Trigonal Mg2Hg3S2Te3 from first principles

Mg2Hg3S2Te3 was derived from Mg2Zn3S2Te3 (R3m; itself made from ZnTe by substitution) by replacing Zn by Hg.

How was it computed?
The geometry is from r2SCAN (VASP, 500 eV cutoff) under symmetry constraints. Values from PBEsol (VASP) and the machine-learned potential MACE-MPA-0 follow a separate relaxation.

Computing times, on virtual CPUs of a shared Intel Xeon server
Method | k-points | One run
r2SCAN (VASP) | 7×7×7 | 3.1 min on 12 CPUs
PBEsol (VASP) | 7×7×7 | 92 s on 4 CPUs
TM (VASP) | 7×7×7 | 11 min on 2 CPUs
HSE06 (VASP) | 4×4×4 | 14 min on 16 CPUs
MACE-MPA-0 | n/a | under 1 s on 1 CPU
One run is the wall time to compute the 10-atom cell from scratch, at fixed geometry with those k-points, plus any analysis of its bands, orbitals and charges, which differs between methods.

The formation energy's elemental references include the S8 molecule.

Where are the atoms?
The crystal is trigonal (R3m). Its primitive cell in POSCAR format:
Mg2Hg3S2Te3
1.0
-3.8267 -2.2094 0
3.8267 -2.2094 0
1.2756 2.2094 18.0923
Mg S Hg Te
2 2 3 3
Direct
0.7997 0.8999 0.6996
0.3923 0.6962 0.0885
0.2983 0.1492 0.4475
0.7069 0.3535 0.0604
0.6119 0.306 0.9179
0.991 0.4955 0.4865
0.2041 0.1021 0.3062
0.9032 0.9516 0.8548
0.0966 0.5483 0.6448
0.4959 0.7479 0.2438

What does the calculation predict?
Formation energy (eV/atom): r2SCAN gives −0.563, PBEsol gives −0.453, MACE-MPA-0 gives −0.478
Volume per atom (Å³): r2SCAN gives 30.59, PBEsol gives 29.99, MACE-MPA-0 gives 31.94
Bulk modulus (GPa): MACE-MPA-0 gives 38

It has no band gap in r2SCAN.

What is known of its stability?
At 0 K, MACE-MPA-0 finds no imaginary vibration in a supercell of 40 atoms.